Monoclinic In6GaB3P4As6 from first principles

In6GaB3P4As6 was derived from In3Ga2P2As3 (Imm2; itself made from InAs by substitution) by replacing 75% of the Ga by B in an ordered pattern.

Structure relaxed by r2SCAN in the program VASP. Also run on that structure: the hybrid HSE06 (VASP). Relaxed separately: PBEsol (VASP).

Computing times, on virtual CPUs of a shared Intel Xeon server
Method | k-points | One run
r2SCAN (VASP) | 4×4×4 | 2.9 min on 12 CPUs
PBEsol (VASP) | 4×4×4 | 2.3 min on 8 CPUs
HSE06 (VASP) | 2×2×2 | 5.7 min on 16 CPUs
One run is the wall time to compute the 20-atom cell from scratch, at fixed geometry with those k-points, plus any analysis of its bands, orbitals and charges, which differs between methods.

The formation energy's elemental references include orthorhombic P.

The crystal is monoclinic, C2 (No. 5), with a = 5.511 Å, b = 28.796 Å, c = 5.510 Å, β = 90.5°. Its sites are P 4c (0.255, 0.6286, 0.243), 4c (0.242, 0.8556, 0.241); B 2b (0, 0.0932, 1/2), 2a (0, 0.5933, 0), 2b (0, 0.5132, 1/2); Ga 2a (0, 0.0094, 0); As 4c (0.248, 0.2426, 0.260), 4c (0.268, 0.0546, 0.269), 4c (0.221, 0.4694, 0.280); In 2b (0, 0.6824, 1/2), 2a (0, 0.1858, 0), 2b (0, 0.9100, 1/2), 2a (0, 0.4103, 0), 2b (0, 0.3031, 1/2), 2a (0, 0.7978, 0).

Property | r2SCAN | HSE06 | PBEsol
Band gap (eV) | 0.22 | 0.67 | 0.00
Formation energy (eV/atom) | −0.087 | n/a | 0.038
Volume per atom (Å³) | 21.86 | n/a | 21.55

The r2SCAN gap is so narrow that the bands may be crossed or inverted.

At 0 K, the machine-learned potential MACE-MPA-0 finds no imaginary vibration in a supercell of 80 atoms. Its r2SCAN energy of mixing from In3Ga2P2As3 and In3B2P2As3 in the Imm2 structure is +11 meV/atom.